Cubic Mn3V9Si4 from first principles

This crystal was built from Mn3Si (Fm-3m) by replacing 75% of the Mn by V in an ordered pattern.

We optimised the atoms and lattice with plane-wave PBEsol in VASP, keeping the symmetry. For comparison we relaxed it with the machine-learned potential MACE-MPA-0 and r2SCAN (VASP).

Computing times, on virtual CPUs of a shared Intel Xeon server
Method | k-points | One run
PBEsol (VASP) | 6×6×6 | not given
r2SCAN (VASP) | 6×6×6 | not given
MACE-MPA-0 | n/a | under 1 s on 1 CPU
PBEsol+DMFT (w2dynamics) | 8×8×8 | 21 min on 8 CPUs
One run is the wall time to compute the 16-atom cell from scratch, at fixed geometry with those k-points, plus any analysis of its bands, orbitals and charges, which differs between methods. DMFT's k-points and times are for primitive cells, which can have fewer atoms, and one run covers its bands and all the iterations of its loop.

A machine-learned potential finds that this structure, once disturbed, distorts and gains at least 133 meV per atom. In a related crystal, the spin moment per atom still moved on a denser k-mesh. The formation energy's elemental references include antiferromagnetic fcc Mn. The density of states is a broadened average over interpolated bands, and can be 20% or more from the value at the Fermi level itself. The spins were started parallel, and another order may lie lower.

Formation energy (eV/atom): PBEsol gives −0.311, MACE-MPA-0 gives −0.289
Spin moment per atom (μB): PBEsol gives 0.03, r2SCAN gives 0.51
Volume per atom (Å³): PBEsol gives 12.09, MACE-MPA-0 gives 12.33
Bulk modulus (GPa): MACE-MPA-0 gives 184
Density of states within 0.4 eV of E_F (states/eV per atom): PBEsol gives 1.28, r2SCAN gives 1.24

It has no band gap in PBEsol, and the states at the Fermi level are mainly V d and Mn d. Dynamical mean-field theory (PBEsol+DMFT in w2dynamics; U = 6 eV and J = 0.76 eV on Mn d; U = 4.9 eV and J = 0.64 eV on V d) describes the paramagnet at 600 K. Such results depend on U and J. The paramagnet is a Fermi liquid. It has a mass enhancement of 1.5 and no large unscreened d moment.

At 0 K, MACE-MPA-0 finds it unstable, with imaginary vibration at the zone centre (down to 124i cm⁻¹).

data_Mn3V9Si4
_symmetry_space_group_name_H-M 'Pm-3m'
_symmetry_Int_Tables_number 221
_cell_length_a 5.783
_cell_length_b 5.783
_cell_length_c 5.783
_cell_angle_alpha 90
_cell_angle_beta 90
_cell_angle_gamma 90
loop_
_atom_site_label
_atom_site_fract_x
_atom_site_fract_y
_atom_site_fract_z
Si1 0.5 0.5 0.5
Si2 0 0 0.5
V1 0 0 0
Mn1 0 0.5 0.5
V2 0.2523 0.2523 0.2523